Relaxed structures: Mg4RhNi

Films of Mg4RhNi with (110) faces were cut to different thicknesses. Each has the bulk's composition, and bare surfaces. The in-plane lattice was held at the bulk's, and all atoms relaxed.

Mg4RhNi (P4/mmm), relaxed in PBEsol:
{"group": "P4/mmm", "cell": {"a": 3.124, "c": 10.212}, "sites": [["Mg", "2g", 0, 0, 0.357], ["Mg", "2h", 0.5, 0.5, 0.1409], ["Ni", "1a", 0, 0, 0], ["Rh", "1d", 0.5, 0.5, 0.5]]}

The (110) surface of Mg4RhNi (P4/mmm), 4.4 Å film, relaxed in r2SCAN:
12
Lattice="10.196 0 0 0 4.4343 0 0 0 15.2083" pbc="T T F"
Mg 1.572 0 6.367
Mg 8.624 0 6.367
Mg 3.656 2.217 6.402
Mg 6.54 2.217 6.402
Rh 5.098 0 6.627
Ni 0 2.217 6.951
Ni 0 0 8.257
Rh 5.098 2.217 8.581
Mg 3.656 0 8.807
Mg 6.54 0 8.807
Mg 1.572 2.217 8.842
Mg 8.624 2.217 8.842

The (110) surface of Mg4RhNi (P4/mmm), 4.4 Å film, relaxed in PBEsol:
12
Lattice="10.213 0 0 0 4.418 0 0 0 15.2083" pbc="T T F"
Mg 3.655 2.209 6.327
Mg 6.558 2.209 6.327
Mg 1.571 0 6.368
Mg 8.642 0 6.368
Rh 5.107 0 6.713
Ni 0 2.209 6.949
Ni 0 0 8.259
Rh 5.107 2.209 8.495
Mg 1.571 2.209 8.84
Mg 8.642 2.209 8.84
Mg 3.655 0 8.881
Mg 6.558 0 8.881

The (110) surface of Mg4RhNi (P4/mmm), 6.6 Å film, relaxed in r2SCAN:
18
Lattice="10.196 0 0 0 4.4343 0 0 0 17.4166" pbc="T T F"
Mg 3.642 2.217 6.415
Mg 6.554 2.217 6.415
Mg 1.464 0 6.496
Mg 8.732 0 6.496
Rh 5.098 0 6.588
Ni 0 2.217 6.801
Ni 0 0 8.708
Mg 3.639 0 8.708
Mg 6.557 0 8.708
Mg 1.544 2.217 8.708
Rh 5.098 2.217 8.708
Mg 8.652 2.217 8.708
Ni 0 2.217 10.616
Rh 5.098 0 10.828
Mg 1.464 0 10.92
Mg 8.732 0 10.92
Mg 3.642 2.217 11.002
Mg 6.554 2.217 11.002

The (110) surface of Mg4RhNi (P4/mmm), 6.6 Å film, relaxed in PBEsol:
18
Lattice="10.213 0 0 0 4.418 0 0 0 17.4166" pbc="T T F"
Mg 3.654 2.209 6.405
Mg 6.56 2.209 6.405
Mg 1.461 0 6.492
Mg 8.752 0 6.492
Rh 5.107 0 6.614
Ni 0 2.209 6.822
Ni 0 0 8.708
Mg 3.636 0 8.708
Mg 6.577 0 8.708
Mg 1.56 2.209 8.708
Rh 5.107 2.209 8.708
Mg 8.653 2.209 8.708
Ni 0 2.209 10.595
Rh 5.107 0 10.803
Mg 1.461 0 10.925
Mg 8.752 0 10.925
Mg 3.654 2.209 11.012
Mg 6.56 2.209 11.012

The (110) surface of Mg4RhNi (P4/mmm), 8.8 Å film, relaxed in r2SCAN:
24
Lattice="10.196 0 0 0 4.4343 0 0 0 19.6249" pbc="T T F"
Mg 3.623 2.217 6.432
Mg 6.573 2.217 6.432
Mg 1.475 0 6.455
Mg 8.721 0 6.455
Rh 5.098 0 6.564
Ni 0 2.217 6.8
Ni 0 0 8.619
Mg 3.647 0 8.697
Mg 6.549 0 8.697
Rh 5.098 2.217 8.697
Mg 1.471 2.217 8.78
Mg 8.725 2.217 8.78
Mg 1.471 0 10.845
Mg 8.725 0 10.845
Rh 5.098 0 10.928
Mg 3.647 2.217 10.928
Mg 6.549 2.217 10.928
Ni 0 2.217 11.006
Ni 0 0 12.825
Rh 5.098 2.217 13.06
Mg 3.623 0 13.193
Mg 6.573 0 13.193
Mg 1.475 2.217 13.17
Mg 8.721 2.217 13.17

The (110) surface of Mg4RhNi (P4/mmm), 8.8 Å film, relaxed in PBEsol:
24
Lattice="10.213 0 0 0 4.418 0 0 0 19.6249" pbc="T T F"
Mg 1.476 0 6.442
Mg 8.737 0 6.442
Mg 3.631 2.209 6.425
Mg 6.582 2.209 6.425
Rh 5.107 0 6.596
Ni 0 2.209 6.813
Ni 0 0 8.586
Mg 3.649 0 8.712
Mg 6.564 0 8.712
Rh 5.107 2.209 8.69
Mg 1.465 2.209 8.792
Mg 8.748 2.209 8.792
Mg 1.465 0 10.833
Mg 8.748 0 10.833
Rh 5.107 0 10.935
Mg 3.649 2.209 10.913
Mg 6.564 2.209 10.913
Ni 0 2.209 11.039
Ni 0 0 12.812
Rh 5.107 2.209 13.029
Mg 3.631 0 13.2
Mg 6.582 0 13.2
Mg 1.476 2.209 13.183
Mg 8.737 2.209 13.183

The (110) surface of Mg4RhNi (P4/mmm), 11.0 Å film, relaxed in r2SCAN:
30
Lattice="10.196 0 0 0 4.4343 0 0 0 21.8332" pbc="T T F"
Mg 3.619 2.217 6.394
Mg 6.577 2.217 6.394
Mg 1.469 0 6.469
Rh 5.098 0 6.549
Mg 8.727 0 6.469
Ni 0 2.217 6.811
Ni 0 0 8.687
Mg 3.645 0 8.688
Mg 6.551 0 8.688
Rh 5.098 2.217 8.67
Mg 1.49 2.217 8.774
Mg 8.706 2.217 8.774
Mg 1.449 0 10.917
Rh 5.098 0 10.917
Mg 8.747 0 10.917
Ni 0 2.217 10.917
Mg 3.665 2.217 10.917
Mg 6.531 2.217 10.917
Ni 0 0 13.146
Mg 3.645 0 13.146
Mg 6.551 0 13.146
Mg 1.49 2.217 13.059
Mg 8.706 2.217 13.059
Rh 5.098 2.217 13.163
Ni 0 2.217 15.022
Rh 5.098 0 15.284
Mg 1.469 0 15.364
Mg 8.727 0 15.364
Mg 3.619 2.217 15.439
Mg 6.577 2.217 15.439

The (110) surface of Mg4RhNi (P4/mmm), 11.0 Å film, relaxed in PBEsol:
30
Lattice="10.213 0 0 0 4.418 0 0 0 21.8332" pbc="T T F"
Mg 3.628 2.209 6.39
Mg 6.585 2.209 6.39
Mg 1.471 0 6.469
Mg 8.742 0 6.469
Rh 5.107 0 6.586
Ni 0 2.209 6.831
Ni 0 0 8.674
Mg 3.646 0 8.704
Mg 6.567 0 8.704
Rh 5.107 2.209 8.67
Mg 1.493 2.209 8.786
Mg 8.721 2.209 8.786
Mg 1.441 0 10.917
Rh 5.107 0 10.917
Mg 8.772 0 10.917
Ni 0 2.209 10.917
Mg 3.674 2.209 10.917
Mg 6.539 2.209 10.917
Mg 1.493 2.209 13.047
Mg 8.721 2.209 13.047
Mg 3.646 0 13.129
Mg 6.567 0 13.129
Ni 0 0 13.16
Rh 5.107 2.209 13.164
Ni 0 2.209 15.002
Rh 5.107 0 15.247
Mg 1.471 0 15.364
Mg 8.742 0 15.364
Mg 3.628 2.209 15.443
Mg 6.585 2.209 15.443
